Relaxed structures: C

In pure C, a fraction x of the C atoms was replaced by Si. Every composition used one cell of 8 atoms, and the atoms and the lattice relaxed.

SiC3 (P-4m2), relaxed in PBEsol (VASP):
{"group": "P-4m2", "cell": {"a": 2.785, "c": 4.099}, "sites": [["C", "1c", 0.5, 0.5, 0.5], ["C", "2g", 0, 0.5, 0.7106], ["Si", "1a", 0, 0, 0]]}

Si7C (P-43m), relaxed in PBEsol (VASP):
{"group": "P-43m", "cell": {"a": 5.162}, "sites": [["C", "1b", 0.5, 0.5, 0.5], ["Si", "3d", 0, 0, 0.5], ["Si", "4e", 0.2762, 0.2762, 0.2762]]}
